Trigonal Ba3SiSe4O from first principles

This crystal was built from Ba3GeO5 (P-43m) by replacing 80% of the O by S in an ordered pattern, then replacing Ge by Si, then replacing S by Se.

Method
r2SCAN: meta-GGA DFT (our DFT code), gave the structure
HSE06: hybrid DFT (VASP), at the r2SCAN geometry
PBEsol: plane-wave DFT (our DFT code), relaxed for itself

Computing times, on virtual CPUs of a shared AMD EPYC server
Method | k-points | One run
r2SCAN (our DFT code) | 4×4×4 | 65 s on 1 CPU
PBEsol (our DFT code) | 4×4×4 | 40 s on 1 CPU
r2SCAN+D3(BJ)-ATM (our DFT code) | 4×4×4 | 36 s on 1 CPU
DD-r2SCANH (VASP) | 3×3×3 | not given
HSE06 (VASP) | 3×3×3 | not given
HSE06+BSE (VASP) | 4×4×4 | not given
One run is the wall time to compute the 9-atom cell from scratch, at fixed geometry with those k-points, plus any analysis of its bands, orbitals and charges, which differs between methods. One run of DD-r2SCANH (VASP) leaves out the run for its permittivity. The time of a method with +BSE in its name includes its semilocal bands and screening, but not the run whose gap it borrows.

Properties
Property | r2SCAN | HSE06 | PBEsol
Band gap (eV) | 3.02 | 3.58 | 2.51
Formation energy (eV/atom) | −2.051 | n/a | −1.817
Volume per atom (Å³) | 30.86 | n/a | 29.56
Mean static permittivity | 13.0 | n/a | 13.3
Bulk modulus (GPa) | n/a | n/a | 38
Harmonic-mean electron mass (m_e) | 0.684 | n/a | 0.670

In r2SCAN the valence edge is mainly Se p. Excitons were added by the Bethe-Salpeter equation (HSE06+BSE, in VASP), on PBEsol bands moved rigidly to the gap of HSE06. The equation's k-mesh and limited bands can put its refractive index 5% off, or 10% near the absorption edge. HSE06's gap is often 1 to 3 eV too narrow in a wide-gap crystal, and about 1 eV in a thin film, which puts the excitons too low by as much, and an index up to 15% too high. In HSE06+BSE, the mean refractive index at 589 nm is 2.58.

Stability
At 0 K, r2SCAN finds no imaginary vibration at the zone centre, though the machine-learned potential MACE-MPA-0 finds it unstable, with imaginary vibration in a supercell of 72 atoms (down to 35i cm⁻¹).

Structure
The crystal is trigonal (R3m). Its primitive cell in fractional coordinates:
a, b, c = 6.555, 6.555, 6.555 Å; α, β, γ = 95.34°, 84.66°, 84.66°
Se 0.5028 0.4972 0.4972
Se 0.2225 0.1647 0.1647
Se 0.8353 0.7775 0.1647
Se 0.8353 0.1647 0.7775
O 0.1884 0.8116 0.8116
Si 0.0298 0.9702 0.9702
Ba 0.9961 0.5551 0.5551
Ba 0.4449 0.0039 0.5551
Ba 0.4449 0.5551 0.0039

Ba has 1 O at 2.74 and 4 Se at 3.27 to 3.34 Å; Si has 1 O at 1.62 and 3 Se at 2.27 Å.